Relaxed structures: Mo3VSeTe7

In Mo3VSeTe7, one Te atom in 21 (site 6 of 7) was replaced by As, Br or I. All runs used one cell of 36 atoms, in which the atoms and the lattice relaxed.

As substituting for Te (site 6 of 7) in Mo3VSeTe7 (P3m1), 1 in 21, spin-polarized, relaxed in r2SCAN+rVV10:
{"group": "P31m", "cell": {"a": 6.097, "c": 27.565}, "sites": [["As", "1a", 0, 0, 0.3159], ["Mo", "1a", 0, 0, 0.1245], ["Mo", "1a", 0, 0, 0.6241], ["Mo", "2b", "1/3", "2/3", 0.125], ["Mo", "2b", "1/3", "2/3", 0.6241], ["Mo", "3c", 0, 0.3333, 0.8827], ["Se", "1a", 0, 0, 0.9397], ["Se", "2b", "1/3", "2/3", 0.9397], ["Te", "1a", 0, 0, 0.4355], ["Te", "1a", 0, 0, 0.8168], ["Te", "2b", "1/3", "2/3", 0.3076], ["Te", "2b", "1/3", "2/3", 0.4333], ["Te", "2b", "1/3", "2/3", 0.8168], ["Te", "3c", 0, 0.3316, 0.19], ["Te", "3c", 0, 0.3333, 0.5587], ["Te", "3c", 0, 0.3333, 0.6894], ["Te", "3c", 0, 0.334, 0.0594], ["V", "3c", 0, 0.3243, 0.3699]]}

As substituting for Te (site 6 of 7) in Mo3VSeTe7 (P3m1), 1 in 21, spin-polarized, relaxed in rVV10:
{"group": "P31m", "cell": {"a": 6.193, "c": 27.676}, "sites": [["As", "1a", 0, 0, 0.3171], ["Mo", "1a", 0, 0, 0.1239], ["Mo", "1a", 0, 0, 0.6242], ["Mo", "2b", "1/3", "2/3", 0.1244], ["Mo", "2b", "1/3", "2/3", 0.6242], ["Mo", "3c", 0, 0.3333, 0.8826], ["Se", "1a", 0, 0, 0.9403], ["Se", "2b", "1/3", "2/3", 0.9403], ["Te", "1a", 0, 0, 0.4361], ["Te", "1a", 0, 0, 0.8158], ["Te", "2b", "1/3", "2/3", 0.3076], ["Te", "2b", "1/3", "2/3", 0.4345], ["Te", "2b", "1/3", "2/3", 0.8158], ["Te", "3c", 0, 0.3313, 0.1903], ["Te", "3c", 0, 0.3331, 0.5579], ["Te", "3c", 0, 0.3334, 0.6903], ["Te", "3c", 0, 0.334, 0.058], ["V", "3c", 0, 0.3272, 0.3705]]}

Br substituting for Te (site 6 of 7) in Mo3VSeTe7 (P3m1), 1 in 21, spin-polarized, relaxed in r2SCAN+rVV10:
{"group": "P31m", "cell": {"a": 6.118, "c": 27.899}, "sites": [["Br", "1a", 0, 0, 0.3156], ["Mo", "1a", 0, 0, 0.1213], ["Mo", "1a", 0, 0, 0.6265], ["Mo", "2b", "1/3", "2/3", 0.1217], ["Mo", "2b", "1/3", "2/3", 0.6265], ["Mo", "3c", 0, 0.3333, 0.8818], ["Se", "1a", 0, 0, 0.9381], ["Se", "2b", "1/3", "2/3", 0.9381], ["Te", "1a", 0, 0, 0.4363], ["Te", "1a", 0, 0, 0.8169], ["Te", "2b", "1/3", "2/3", 0.3095], ["Te", "2b", "1/3", "2/3", 0.4349], ["Te", "2b", "1/3", "2/3", 0.8169], ["Te", "3c", 0, 0.3324, 0.1859], ["Te", "3c", 0, 0.3333, 0.6909], ["Te", "3c", 0, 0.3335, 0.562], ["Te", "3c", 0, 0.3338, 0.057], ["V", "3c", 0, 0.333, 0.3723]]}

Br substituting for Te (site 6 of 7) in Mo3VSeTe7 (P3m1), 1 in 21, spin-polarized, relaxed in rVV10 (doubtful):
{"group": "P31m", "cell": {"a": 6.18, "c": 27.961}, "sites": [["Br", "1a", 0, 0, 0.315], ["Mo", "1a", 0, 0, 0.1213], ["Mo", "1a", 0, 0, 0.6261], ["Mo", "2b", "1/3", "2/3", 0.1217], ["Mo", "2b", "1/3", "2/3", 0.6261], ["Mo", "3c", 0, 0.3333, 0.8823], ["Se", "1a", 0, 0, 0.9396], ["Se", "2b", "1/3", "2/3", 0.9395], ["Te", "1a", 0, 0, 0.4368], ["Te", "1a", 0, 0, 0.8161], ["Te", "2b", "1/3", "2/3", 0.3091], ["Te", "2b", "1/3", "2/3", 0.4353], ["Te", "2b", "1/3", "2/3", 0.8161], ["Te", "3c", 0, 0.3324, 0.1872], ["Te", "3c", 0, 0.3333, 0.6917], ["Te", "3c", 0, 0.3335, 0.5603], ["Te", "3c", 0, 0.3338, 0.056], ["V", "3c", 0, 0.3331, 0.3723]]}

I substituting for Te (site 6 of 7) in Mo3VSeTe7 (P3m1), 1 in 21, spin-polarized, relaxed in r2SCAN+rVV10:
{"group": "P31m", "cell": {"a": 6.131, "c": 27.964}, "sites": [["I", "1a", 0, 0, 0.3102], ["Mo", "1a", 0, 0, 0.1205], ["Mo", "1a", 0, 0, 0.6269], ["Mo", "2b", "1/3", "2/3", 0.1206], ["Mo", "2b", "1/3", "2/3", 0.6269], ["Mo", "3c", 0, 0.3333, 0.8816], ["Se", "1a", 0, 0, 0.9377], ["Se", "2b", "1/3", "2/3", 0.9377], ["Te", "1a", 0, 0, 0.436], ["Te", "1a", 0, 0, 0.8169], ["Te", "2b", "1/3", "2/3", 0.3115], ["Te", "2b", "1/3", "2/3", 0.4368], ["Te", "2b", "1/3", "2/3", 0.8169], ["Te", "3c", 0, 0.3333, 0.5626], ["Te", "3c", 0, 0.3334, 0.6911], ["Te", "3c", 0, 0.3334, 0.1847], ["Te", "3c", 0, 0.3334, 0.0563], ["V", "3c", 0, 0.3374, 0.3742]]}

I substituting for Te (site 6 of 7) in Mo3VSeTe7 (P3m1), 1 in 21, spin-polarized, relaxed in rVV10 (doubtful):
{"group": "P31m", "cell": {"a": 6.199, "c": 28.011}, "sites": [["I", "1a", 0, 0, 0.3103], ["Mo", "1a", 0, 0, 0.1205], ["Mo", "1a", 0, 0, 0.6266], ["Mo", "2b", "1/3", "2/3", 0.1206], ["Mo", "2b", "1/3", "2/3", 0.6266], ["Mo", "3c", 0, 0.3333, 0.8819], ["Se", "1a", 0, 0, 0.9389], ["Se", "2b", "1/3", "2/3", 0.9389], ["Te", "1a", 0, 0, 0.4365], ["Te", "1a", 0, 0, 0.8159], ["Te", "2b", "1/3", "2/3", 0.3108], ["Te", "2b", "1/3", "2/3", 0.4376], ["Te", "2b", "1/3", "2/3", 0.8159], ["Te", "3c", 0, 0.3332, 0.5611], ["Te", "3c", 0, 0.3334, 0.6919], ["Te", "3c", 0, 0.3334, 0.0552], ["Te", "3c", 0, 0.3335, 0.1859], ["V", "3c", 0, 0.3397, 0.3742]]}
